Relaxed structures: NbTi3O8

One point defect at a time was put into NbTi3O8: O vacancy (site 1 of 4); O vacancy (site 3 of 4). The perfect cell has 24 atoms. Its lattice was held, and the atoms relaxed.

A neutral O vacancy (site 1 of 4) in NbTi3O8 (P2/m), 24-atom cell, relaxed in PBE (VASP):
23
Lattice="-4.7054 2.9834 0.0235 4.7054 2.9834 -0.0235 0.0468 2.9834 -9.4198" pbc="T T T"
Nb 0.111 7.627 -9.37
O -0.982 5.911 -8.499
O 3.671 6.024 -8.357
O 1.393 4.522 -7.993
O 1.368 7.407 -7.894
Ti -2.324 5.994 -7.236
Ti 2.357 5.844 -6.986
O 3.252 4.396 -6.161
O -1.561 4.523 -6.113
O 0.847 3.052 -5.578
O 0.937 5.913 -5.5
Ti -0.273 4.52 -4.884
Ti -4.535 4.536 -4.655
O -0.958 2.959 -3.846
O -0.821 5.916 -3.683
O -3.193 4.642 -3.294
Ti -2.273 3.175 -2.44
Ti 2.602 2.871 -2.084
O -1.398 1.571 -1.564
O -1.305 4.256 -1.357
O -3.665 2.851 -1.207
O 1.094 2.995 -0.954
Nb -0.038 1.338 -0.115

A neutral O vacancy (site 3 of 4) in NbTi3O8 (P2/m), 24-atom cell, relaxed in PBE (VASP):
23
Lattice="-4.7054 2.9834 0.0235 4.7054 2.9834 -0.0235 0.0468 2.9834 -9.4198" pbc="T T T"
Nb -0.023 4.284 -9.329
Nb -0.023 7.655 -9.329
O -1.024 5.969 -8.473
O 3.662 5.969 -8.259
O 1.409 4.598 -8.002
O 1.409 7.341 -8.002
Ti -2.331 5.969 -7.161
Ti 2.302 5.969 -6.87
O 3.257 4.407 -6.081
O -1.448 4.549 -6.058
O 0.867 2.986 -5.673
O 0.933 5.969 -5.529
Ti -0.011 1.551 -4.783
Ti -0.011 4.421 -4.783
O -0.902 2.986 -3.794
O -0.805 5.969 -3.753
O 1.478 4.404 -3.232
O -3.228 4.551 -3.208
Ti 2.59 2.986 -2.578
Ti -2.384 2.986 -2.418
O -1.38 1.499 -1.412
O -1.38 4.473 -1.412
O -3.684 2.986 -0.992
